Tetragonal Ta4Nb4Ni3Pd from first principles

Ta4Nb4Ni3Pd was built from TaNbPd (P4/nmm) by replacing 75% of the Pd by Ni in an ordered pattern.

Method
The geometry is from PBEsol (420 eV cutoff) under symmetry constraints. Values from the hybrid HISS and the machine-learned potential MACE-MPA-0 follow a separate relaxation.

Computing times, on virtual CPUs of a shared AMD EPYC server
Method | k-points | One run
PBEsol | 7×7×7 | 84 s on 1 CPU
r2SCAN | 7×7×7 | 83 s on 1 CPU
HISS | 7×7×7 | 64 s on 16 CPUs
MACE-MPA-0 | n/a | under 1 s on 1 CPU
One run is the wall time to compute the 12-atom cell from scratch, at fixed geometry with those k-points, plus any analysis of its bands, orbitals and charges, which differs between methods.

PBEsol: This metal's shear constants change too much with the k-mesh or smearing to give. The properties listed below are for a state with no moment on Ni. HISS tends to make a metal's bands too wide and its moments too large, so a GGA is often nearer to measurement. HISS is a doubly range-separated hybrid on PBE, with exact exchange only at middle range. The density of states is a broadened average over interpolated bands, and can be 20% or more from the value at the Fermi level itself.

Structure
The crystal is tetragonal (I4mm). Its primitive cell in extended XYZ format, in Å:
12
Lattice="-3.2151 3.2151 0 -3.2151 -3.2151 0 3.2151 0 9.024" pbc="T T T"
Nb 1.608 0 5.315
Nb -1.608 0 5.315
Nb -3.215 -1.608 3.719
Nb -3.215 1.608 3.746
Ni 1.608 0 8.307
Ni -1.608 0 8.307
Ni -3.215 -1.608 0.685
Pd -3.215 1.608 0.636
Ta -4.823 0 2.018
Ta -1.608 0 2.018
Ta 0 1.608 7.005
Ta 0 -1.608 7.073

Properties
Property | Method and value
Formation energy (eV/atom) | PBEsol gives −0.174, MACE-MPA-0 gives −0.190
Volume per atom (Å³) | PBEsol gives 15.55, HISS gives 15.72, MACE-MPA-0 gives 16.06
Bulk modulus (GPa) | PBEsol gives 208, MACE-MPA-0 gives 193
Density of states within 0.4 eV of E_F (states/eV per atom) | PBEsol gives 0.82, HISS gives 0.63

It has no band gap in PBEsol, and the states at the Fermi level are mainly Nb d and Ta d. It has none in HISS either.

Stability
At 0 K, PBEsol finds no imaginary vibration at the zone centre. Its PBEsol energy of mixing from TaNbPd and TaNbNi in the P4/nmm structure is +11 meV/atom.